Relaxed structures: MgTi2FeIr2Ga2

One point defect at a time was put into MgTi2FeIr2Ga2: Fe-on-Mg antisite; Ti-on-Ga antisite; Ti-on-Ir antisite (8-fold site). The perfect cell has 32 atoms. Its lattice was held, and the atoms relaxed.

MgTi2FeIr2Ga2 (P-4m2), spin-polarized, relaxed in r2SCAN:
{"group": "P-4m2", "cell": {"a": 4.29, "c": 6.243}, "sites": [["Fe", "1c", 0.5, 0.5, 0.5], ["Ga", "2g", 0, 0.5, 0.7404], ["Ir", "1b", 0.5, 0.5, 0], ["Ir", "1d", 0, 0, 0.5], ["Mg", "1a", 0, 0, 0], ["Ti", "2g", 0, 0.5, 0.2678]]}

MgTi2FeIr2Ga2 (P-4m2), spin-polarized, relaxed in PBEsol:
{"group": "P-4m2", "cell": {"a": 4.275, "c": 6.112}, "sites": [["Fe", "1c", 0.5, 0.5, 0.5], ["Ga", "2g", 0, 0.5, 0.7421], ["Ir", "1b", 0.5, 0.5, 0], ["Ir", "1d", 0, 0, 0.5], ["Mg", "1a", 0, 0, 0], ["Ti", "2g", 0, 0.5, 0.267]]}

A neutral Fe-on-Mg antisite in MgTi2FeIr2Ga2 (P-4m2), 32-atom cell, spin-polarized, relaxed in r2SCAN:
{"group": "I-4m2", "cell": {"a": 8.58, "c": 12.487}, "sites": [["Fe", "2a", 0, 0, 0], ["Fe", "8h", 0.25, 0.25, 0.75], ["Ga", "8i", 0, 0.2435, 0.8751], ["Ga", "8i", 0, 0.2519, 0.3681], ["Ir", "2c", 0, 0.5, 0.25], ["Ir", "2d", 0, 0.5, 0.75], ["Ir", "4e", 0, 0, 0.2493], ["Ir", "8g", 0.248, 0.248, 0.5], ["Mg", "2b", 0, 0, 0.5], ["Mg", "4f", 0, 0.5, 0.0006], ["Ti", "8i", 0, 0.2422, 0.1283], ["Ti", "8i", 0, 0.2502, 0.635]]}

A neutral Fe-on-Mg antisite in MgTi2FeIr2Ga2 (P-4m2), 32-atom cell, spin-polarized, relaxed in PBEsol:
{"group": "I-4m2", "cell": {"a": 8.549, "c": 12.224}, "sites": [["Fe", "2b", 0, 0, 0.5], ["Fe", "8h", 0.2498, 0.2502, 0.25], ["Ga", "8i", 0, 0.2436, 0.3759], ["Ga", "8i", 0, 0.2522, 0.8693], ["Ir", "2c", 0, 0.5, 0.25], ["Ir", "2d", 0, 0.5, 0.75], ["Ir", "4e", 0, 0, 0.2499], ["Ir", "8g", 0.2484, 0.2484, 0], ["Mg", "2a", 0, 0, 0], ["Mg", "4f", 0, 0.5, 0.5008], ["Ti", "8i", 0, 0.2417, 0.6275], ["Ti", "8i", 0, 0.2508, 0.1336]]}

A neutral Ti-on-Ga antisite in MgTi2FeIr2Ga2 (P-4m2), 32-atom cell, spin-polarized, relaxed in r2SCAN:
32
Lattice="0 8.5799 0 -8.5799 0 0 4.2899 4.2899 6.2434" pbc="T T T"
Mg -4.29 0.055 0.028
Ir -6.447 2.145 0.005
Ir -2.133 2.145 0.005
Mg -4.29 4.235 0.028
Ti 0 2.145 1.574
Ga -6.443 4.3 1.622
Ga -2.137 4.3 1.622
Ga -6.443 8.57 1.622
Ga -2.137 8.57 1.622
Ti -4.29 2.145 1.693
Ti -4.29 6.435 1.664
Ti 0 6.435 1.696
Ir -4.29 4.295 3.11
Fe -2.117 6.435 3.092
Fe 2.117 6.435 3.092
Ir -4.29 8.575 3.11
Ir 0 4.222 3.165
Ir 0 8.648 3.165
Fe -2.119 10.725 3.157
Fe 2.119 10.725 3.157
Ti -2.164 4.337 4.581
Ti 2.164 4.337 4.581
Ga -4.29 6.435 4.611
Ga 0 6.435 4.599
Ti -2.164 8.533 4.581
Ti 2.164 8.533 4.581
Ga -4.29 10.725 4.634
Ti 0 10.725 4.647
Mg -4.29 8.605 6.236
Ir -2.082 10.725 6.189
Ir 2.082 10.725 6.189
Mg -4.29 12.845 6.236

A neutral Ti-on-Ga antisite in MgTi2FeIr2Ga2 (P-4m2), 32-atom cell, spin-polarized, relaxed in PBEsol:
32
Lattice="0 8.5493 0 -8.5493 0 0 4.2746 4.2746 6.112" pbc="T T T"
Mg -4.275 0.039 0.024
Ir -6.405 2.137 0.009
Ir -2.144 2.137 0.009
Mg -4.275 4.236 0.024
Ti -4.275 2.137 1.648
Ti 0 2.137 1.574
Ga -6.421 4.281 1.581
Ga -2.128 4.281 1.581
Ti -4.275 6.412 1.635
Ti 0 6.412 1.637
Ga -6.421 8.542 1.581
Ga -2.128 8.542 1.581
Fe -2.116 6.412 3.034
Fe 2.116 6.412 3.034
Ir 0 4.239 3.087
Ir -4.275 4.273 3.05
Ir -4.275 8.551 3.05
Ir 0 8.585 3.087
Fe -2.068 10.687 3.097
Fe 2.068 10.687 3.097
Ti -2.149 4.308 4.48
Ti 2.149 4.308 4.48
Ga -4.275 6.412 4.534
Ga 0 6.412 4.518
Ti -2.149 8.516 4.48
Ti 2.149 8.516 4.48
Ga -4.275 10.687 4.532
Ti 0 10.687 4.533
Mg -4.275 8.569 6.101
Ir -2.082 10.687 6.067
Ir 2.082 10.687 6.067
Mg -4.275 12.804 6.101

A neutral Ti-on-Ir antisite (8-fold site) in MgTi2FeIr2Ga2 (P-4m2), 32-atom cell, spin-polarized, relaxed in r2SCAN:
{"group": "I-4m2", "cell": {"a": 8.58, "c": 12.487}, "sites": [["Fe", "8g", 0.2478, 0.2478, 0], ["Ga", "8i", 0, 0.2493, 0.6197], ["Ga", "8i", 0, 0.2494, 0.1195], ["Ir", "2b", 0, 0, 0.5], ["Ir", "4f", 0, 0.5, 0.5013], ["Ir", "8h", 0.2496, 0.2504, 0.25], ["Mg", "2c", 0, 0.5, 0.25], ["Mg", "2d", 0, 0.5, 0.75], ["Mg", "4e", 0, 0, 0.2512], ["Ti", "2a", 0, 0, 0], ["Ti", "8i", 0, 0.2513, 0.3844], ["Ti", "8i", 0, 0.2534, 0.8808]]}

A neutral Ti-on-Ir antisite (8-fold site) in MgTi2FeIr2Ga2 (P-4m2), 32-atom cell, spin-polarized, relaxed in PBEsol:
{"group": "I-4m2", "cell": {"a": 8.549, "c": 12.224}, "sites": [["Fe", "8g", 0.2488, 0.2488, 0], ["Ga", "8i", 0, 0.2477, 0.1206], ["Ga", "8i", 0, 0.2493, 0.6208], ["Ir", "2b", 0, 0, 0.5], ["Ir", "4f", 0, 0.5, 0.0001], ["Ir", "8h", 0.2496, 0.2504, 0.25], ["Mg", "2c", 0, 0.5, 0.25], ["Mg", "2d", 0, 0.5, 0.75], ["Mg", "4e", 0, 0, 0.2508], ["Ti", "2a", 0, 0, 0], ["Ti", "8i", 0, 0.2505, 0.8822], ["Ti", "8i", 0, 0.2507, 0.3846]]}
